Crystal record: BiCoO3 (Pnma)

The starting structure is Materials Project mp-1188346.

Method
VASP relaxed the atoms and the lattice in PBE+U, with PBE PAW potentials (O, Co, Bi), a 520 eV cutoff, Gaussian smearing of 0.05 eV, U = 3.32 eV on Co d and 4×3×4 k-points along the computed cell's own vectors. r2SCAN was run once at that geometry, with no U, from the same starting spins. The spins are collinear and spin–orbit coupling is left out, so no moment has an orbital part. An atom's moment is the part within a sphere round it, so the atoms' moments needn't add up to the cell's. In a test, such moments on V to Ni lay typically 0.2 to 0.4 μB from measured ordered moments. In a test, a search of spin orders like the one below ended with antiparallel spins for three in four known antiferromagnets, and with parallel ones for seven in eight ferromagnets.

Computing times, on virtual CPUs of a shared Intel Xeon server
Method | k-points | Work | Runs | Total CPU time
PBE+U (VASP) | 4×3×4 | 1 cell of 20 atoms, relaxed | 21 | 9.5 h
r2SCAN (VASP) | 4×3×4 | 1 cell of 20 atoms, fixed geometry | 1 | 39 min
A total includes any relaxation, mostly from another method's geometry, and further runs for band edges, spin states, other properties or references, whose cells and meshes can differ.

The PBE+U formation energy is against the pure elements, each relaxed by the same method but with no U on Co. It includes the fitted corrections of Wang et al. (2021) that the Materials Project uses: −0.687 eV for each O and −1.638 eV for each Co. In a test on known compounds, such values lay typically 0.05 eV per atom from measured enthalpies, and over 0.18 in one case of ten. It doesn't show whether the crystal is stable against other compounds.

Results
Property | Method and value
Net spin moment of the 20-atom cell | PBE+U gives 0.00 μB, r2SCAN gives 0.00 μB
Formation energy | PBE+U gives −1.422 eV/atom
Volume | PBE+U gives 12.07 Å³ per atom

In PBE+U the state given has antiparallel spins that cancel, and a gap at the computed k-points. Its spins started with sizes of 4 μB on Co. The crystal was first relaxed from a start with parallel spins, and two other patterns of signs were then tried at that geometry. The lower lay 7 meV per atom of Co below the first state, so it was relaxed in its turn and is the one given. The first had parallel spins, with a net moment of 8.72 μB for this cell. So small a difference leaves the true order open. The same was done from low starting moments on Co, which ended 36 meV per atom higher, with no moment on Co. The relaxation kept the symmetry of the atoms and their starting spins. Any distortions of under 0.02 Å were then averaged out.

Structure
The crystal is orthorhombic (Pnma). Its 20-atom cell in fractional coordinates:
a, b, c = 5.691, 7.921, 5.354 Å; α, β, γ = 90°, 90°, 90°
O 0.9695 0.25 0.4065
O 0.4695 0.25 0.0935
O 0.0305 0.75 0.5935
O 0.5305 0.75 0.9065
O 0.8135 0.0405 0.7935
O 0.3135 0.4595 0.7065
O 0.1865 0.5405 0.2065
O 0.6865 0.9595 0.2935
O 0.1865 0.9595 0.2065
O 0.6865 0.5405 0.2935
O 0.8135 0.4595 0.7935
O 0.3135 0.0405 0.7065
Co 0 0 0.5
Co 0.5 0.5 0
Co 0 0.5 0.5
Co 0.5 0 0
Bi 0.5659 0.25 0.5055
Bi 0.0659 0.25 0.9945
Bi 0.4341 0.75 0.4945
Bi 0.9341 0.75 0.0055

Spin moments in μB, in the same order of atoms:
PBE+U: 0.00 0.00 0.00 0.00 0.09 0.09 −0.09 −0.09 0.09 0.09 −0.09 −0.09 2.95 2.95 −2.95 −2.95 0.00 0.00 0.00 0.00
r2SCAN: 0.00 0.00 0.00 0.00 0.11 0.11 −0.11 −0.11 0.11 0.11 −0.11 −0.11 2.88 2.88 −2.88 −2.88 0.00 0.00 0.00 0.00